Relaxed structures: Sb8Se5S7

One point defect at a time was put into Sb8Se5S7: Se vacancy (site 3 of 5); Sb vacancy (site 5 of 8); H interstitial. The perfect cell has 40 atoms. Its lattice was held, and the atoms relaxed.

Sb8Se5S7 (Pm), relaxed in r2SCAN+D3(BJ) (VASP):
{"group": "Pm", "cell": {"a": 11.285, "b": 3.891, "c": 11.776, "beta": 90.47}, "sites": [["S", "1a", 0.0554, 0, 0.3826], ["S", "1a", 0.1275, 0, 0.0404], ["S", "1a", 0.3732, 0, 0.5476], ["S", "1a", 0.4409, 0, 0.8758], ["S", "1b", 0.6193, 0.5, 0.4576], ["S", "1b", 0.8794, 0.5, 0.9555], ["S", "1b", 0.9383, 0.5, 0.6195], ["Sb", "1a", 0.0317, 0, 0.8516], ["Sb", "1a", 0.4649, 0, 0.3586], ["Sb", "1a", 0.6799, 0, 0.0272], ["Sb", "1a", 0.8257, 0, 0.5288], ["Sb", "1b", 0.1675, 0.5, 0.4737], ["Sb", "1b", 0.3315, 0.5, 0.9677], ["Sb", "1b", 0.5282, 0.5, 0.647], ["Sb", "1b", 0.978, 0.5, 0.1428], ["Se", "1a", 0.6917, 0, 0.7136], ["Se", "1a", 0.8161, 0, 0.211], ["Se", "1b", 0.1913, 0.5, 0.7829], ["Se", "1b", 0.3025, 0.5, 0.2892], ["Se", "1b", 0.5571, 0.5, 0.127]]}

A neutral Se vacancy (site 3 of 5) in Sb8Se5S7 (Pm), 40-atom cell, relaxed in r2SCAN+D3(BJ) (VASP):
39
Lattice="0 -7.7828 0 11.7755 0 0.0478 0.0465 3.8914 11.2846" pbc="T T T"
Sb 1.693 -4.859 0.235
Sb 1.712 -0.979 0.311
S 7.295 -4.808 0.688
S 7.337 -0.958 0.696
S 11.267 -4.88 1.4
S 11.266 -0.971 1.412
Sb 6.15 -2.864 1.791
Sb 6.213 -6.797 1.917
Se 2.517 -6.811 2.105
Se 2.501 -2.93 2.089
Se 8.294 -2.895 3.476
Se 8.435 0.995 3.461
Sb 0.365 -2.938 3.66
Sb 0.366 0.959 3.665
S 5.391 -4.928 4.293
S 5.356 -0.975 4.318
Se 1.577 -4.875 5.024
Se 1.561 -0.993 5.024
Sb 7.634 -4.867 5.313
Sb 7.669 -0.951 5.254
Sb 4.408 0.847 5.743
S 10.351 -2.926 6.344
S 10.352 0.966 6.338
Sb 4.188 -3.293 6.73
S 6.449 1.019 7.075
S 6.569 -2.9 7.157
Sb 11.416 -4.872 7.595
Sb 11.43 -0.982 7.616
Se 3.425 -1.05 7.912
Sb 5.513 3.127 9.107
Se 9.261 -0.975 9.166
Se 9.271 2.902 9.164
Sb 5.582 -0.85 9.444
S 0.529 -2.912 9.835
S 0.546 0.956 9.851
S 4.468 1.076 10.576
S 4.615 -2.857 10.688
Sb 10.103 -2.928 10.975
Sb 10.099 0.963 10.968

A neutral Se vacancy (site 3 of 5) in Sb8Se5S7 (Pm), 40-atom cell, relaxed in PBE+D3(BJ) (VASP):
39
Lattice="0 -7.7938 0 11.4797 0 0.0454 0.044 3.8969 11.0413" pbc="T T T"
Sb 1.736 -4.86 0.257
Sb 1.731 -0.974 0.325
S 7.097 -4.823 0.65
S 7.104 -0.952 0.631
S 10.971 -4.879 1.432
S 10.966 -0.97 1.462
Sb 5.904 -2.879 1.756
Sb 5.947 -6.824 1.869
Se 2.518 -6.81 2.122
Se 2.503 -2.934 2.115
Se 8.187 -2.878 3.338
Se 8.277 1.012 3.325
Sb 0.249 -2.952 3.603
Sb 0.256 0.97 3.619
S 5.25 -4.886 4.187
S 5.22 -0.973 4.187
Se 1.538 -0.994 4.935
Se 1.566 -4.876 4.97
Sb 7.541 -4.845 5.176
Sb 7.563 -0.927 5.151
Sb 4.218 0.808 5.706
S 10.09 -2.923 6.198
S 10.087 0.966 6.193
Sb 4.096 -3.291 6.362
S 6.454 -2.887 7.025
S 6.346 1.006 6.967
Sb 11.195 -4.874 7.477
Sb 11.237 -0.978 7.474
Se 3.292 -1.035 7.714
Sb 5.36 3.078 8.831
Se 8.963 -0.975 8.948
Se 8.942 2.906 8.95
Sb 5.519 -0.894 9.216
S 0.532 -2.924 9.599
S 0.541 0.969 9.613
S 4.412 -2.883 10.42
S 4.333 1.043 10.356
Sb 9.777 -2.936 10.757
Sb 9.775 0.961 10.763

A neutral H interstitial in Sb8Se5S7 (Pm), 40-atom cell, relaxed in r2SCAN+D3(BJ) (VASP):
41
Lattice="0 -7.7828 0 11.7755 0 0.0478 0.0465 3.8914 11.2846" pbc="T T T"
Sb 1.666 -4.805 0.353
Sb 1.666 -0.95 0.353
S 7.279 -4.87 0.777
S 7.279 -0.885 0.777
S 11.255 -4.825 1.505
S 11.255 -0.93 1.505
Sb 6.168 -2.878 1.835
Se 2.521 -6.769 2.168
Sb 6.302 -6.769 2.168
Se 2.508 -2.878 2.171
Se 8.373 -2.878 3.543
Se 8.495 1.014 3.582
Sb 0.344 -2.878 3.721
Sb 0.376 1.014 3.707
S 5.443 -4.858 4.418
S 5.443 -0.897 4.418
Se 1.552 -4.817 5.087
Se 1.552 -0.938 5.087
Sb 7.715 -4.773 5.384
Sb 7.715 -0.982 5.384
Sb 4.286 1.014 6.035
Sb 4.257 -2.878 6.113
S 10.36 -2.878 6.405
S 10.36 1.014 6.405
S 6.51 -2.878 7.153
S 6.457 1.014 7.267
Sb 11.454 -4.828 7.607
Sb 11.454 -0.927 7.607
Se 3.462 -4.82 7.93
Se 3.462 -0.935 7.93
Se 9.289 -0.928 9.226
Se 9.289 2.956 9.226
Sb 5.719 -0.85 9.311
Sb 5.719 2.878 9.311
S 0.536 -2.878 9.924
H 3.504 -2.878 9.865
S 0.534 1.014 9.946
S 4.575 -2.878 10.685
S 4.639 1.014 10.662
Sb 10.089 -2.878 11.027
Sb 10.081 1.014 11.039

A neutral H interstitial in Sb8Se5S7 (Pm), 40-atom cell, relaxed in PBE+D3(BJ) (VASP):
41
Lattice="0 -7.7938 0 11.4797 0 0.0454 0.044 3.8969 11.0413" pbc="T T T"
Sb 1.694 -4.81 0.341
Sb 1.694 -0.953 0.341
S 7.087 -4.872 0.742
S 7.087 -0.891 0.742
S 10.95 -4.83 1.502
S 10.95 -0.933 1.502
Sb 5.955 -2.882 1.859
Se 2.517 -6.779 2.151
Sb 6.056 -6.779 2.18
Se 2.501 -2.882 2.16
Se 8.255 -2.882 3.43
Se 8.345 1.015 3.477
Sb 0.214 -2.882 3.629
Sb 0.268 1.015 3.627
S 5.307 -4.847 4.263
S 5.307 -0.916 4.263
Se 1.536 -4.819 4.968
Se 1.536 -0.944 4.968
Sb 7.593 -4.785 5.305
Sb 7.593 -0.978 5.305
Sb 4.119 1.015 5.899
Sb 4.085 -2.882 5.982
S 10.109 -2.882 6.247
S 10.11 1.015 6.247
S 6.367 -2.882 7.046
S 6.344 1.015 7.096
Sb 11.265 -4.833 7.47
Sb 11.265 -0.93 7.47
Se 3.307 -4.842 7.784
Se 3.307 -0.921 7.784
Se 8.977 -0.93 8.979
Se 8.977 2.96 8.979
Sb 5.644 -0.854 9.167
Sb 5.644 2.885 9.167
H 3.452 -2.882 9.524
S 0.525 -2.882 9.654
S 0.52 1.015 9.67
S 4.438 -2.882 10.468
S 4.459 1.015 10.465
Sb 9.756 -2.882 10.789
Sb 9.749 1.015 10.805
